Relaxed structures: La2Ni2Sn

In La2Ni2Sn, a fraction x of the La atoms was replaced by Lu. Every composition used one cell of 10 atoms with 4 of these sites, and the atoms and the lattice relaxed.

La2Ni2Sn (P4/mbm), relaxed in PBEsol (VASP):
{"group": "P4/mbm", "cell": {"a": 7.462, "c": 3.859}, "sites": [["La", "4g", 0.1778, 0.6778, 0], ["Ni", "4h", 0.1208, 0.3792, 0.5], ["Sn", "2b", 0, 0, 0.5]]}

LaLuNi2Sn (Cmmm), relaxed in PBEsol (VASP):
{"group": "Cmmm", "cell": {"a": 10.119, "b": 10.518, "c": 3.707}, "sites": [["La", "4g", 0.1751, 0, 0], ["Lu", "4i", 0, 0.3295, 0], ["Ni", "4h", 0.1186, 0.5, 0.5], ["Ni", "4j", 0, 0.1309, 0.5], ["Sn", "4f", 0.25, 0.25, 0.5]]}

LaLu3Ni4Sn2 (Amm2), relaxed in PBEsol (VASP):
{"group": "Amm2", "cell": {"a": 3.586, "b": 10.378, "c": 10.151}, "sites": [["La", "2a", 0, 0, 0.177], ["Lu", "2a", 0, 0, 0.8259], ["Lu", "4d", 0, 0.1723, 0.5003], ["Ni", "2b", 0.5, 0, 0.3822], ["Ni", "2b", 0.5, 0, 0.6208], ["Ni", "4e", 0.5, 0.1237, 0.9974], ["Sn", "4e", 0.5, 0.2394, 0.7493]]}

Lu2Ni2Sn (P4/mbm), relaxed in PBEsol (VASP):
{"group": "P4/mbm", "cell": {"a": 7.15, "c": 3.54}, "sites": [["Lu", "4g", 0.1724, 0.6724, 0], ["Ni", "4h", 0.1225, 0.3775, 0.5], ["Sn", "2b", 0, 0, 0.5]]}
